NiCuSn6 (R-3)

The starting structure is a calculated one from the Alexandria database (agm003765366).

How was it computed?
Structure relaxed by PBEsol in our DFT code. Also run on that structure: the hybrid HSE06 (our DFT code). Relaxed separately: the machine-learned potential SevenNet-0 and r2SCAN (our DFT code).

Computing times, on virtual CPUs of a shared AMD EPYC server
Method | k-points | One run
PBEsol (our DFT code) | 8×8×8 | 68 s on 1 CPU
MGGAC (VASP) | 8×8×8 | not given
r2SCAN (our DFT code) | 8×8×8 | 61 s on 1 CPU
HSE06 (our DFT code) | 8×8×8 | 54 s on 16 CPUs
SevenNet-0 | n/a | under 1 s on 1 CPU
One run is the wall time to compute the 8-atom cell from scratch, at fixed geometry with those k-points, plus any analysis of its bands, orbitals and charges, which differs between methods.

PBEsol: This metal's shear constants change too much with the k-mesh or smearing to give. The properties listed below are for a state with no moment on Ni. HSE06 tends to make a metal's bands too wide and its moments too large, so a GGA is often nearer to measurement. The density of states is a broadened average over interpolated bands, and can be 20% or more from the value at the Fermi level itself.

What does the calculation predict?
Formation energy (eV/atom): PBEsol gives −0.041, SevenNet-0 gives −0.062, r2SCAN gives 0.103
Volume per atom (Å³): PBEsol gives 22.46, SevenNet-0 gives 23.55, r2SCAN gives 22.96
Bulk modulus (GPa): PBEsol gives 70, SevenNet-0 gives 58, r2SCAN gives 67
Density of states at E_F (states/eV per atom): PBEsol gives 0.37, HSE06 gives 0.29, r2SCAN gives 0.35
Highest phonon at Γ (cm⁻¹): PBEsol gives 235, SevenNet-0 gives 188, r2SCAN gives 229

It has no band gap in PBEsol. It has none in HSE06 either. With 10×10×10 k-points in place of 8×8×8, PBEsol gives a density of states at E_F of 0.40 states/eV per atom.

What is known of its stability?
At 0 K, PBEsol finds no imaginary vibration at the zone centre.

Where are the atoms?
Trigonal, R-3 (No. 148, hexagonal axes), with a = 6.188 Å, c = 16.259 Å
Ni 3a (0, 0, 0)
Cu 3b (0, 0, 1/2)
Sn 18f (0.3634, 0.0419, 0.0826)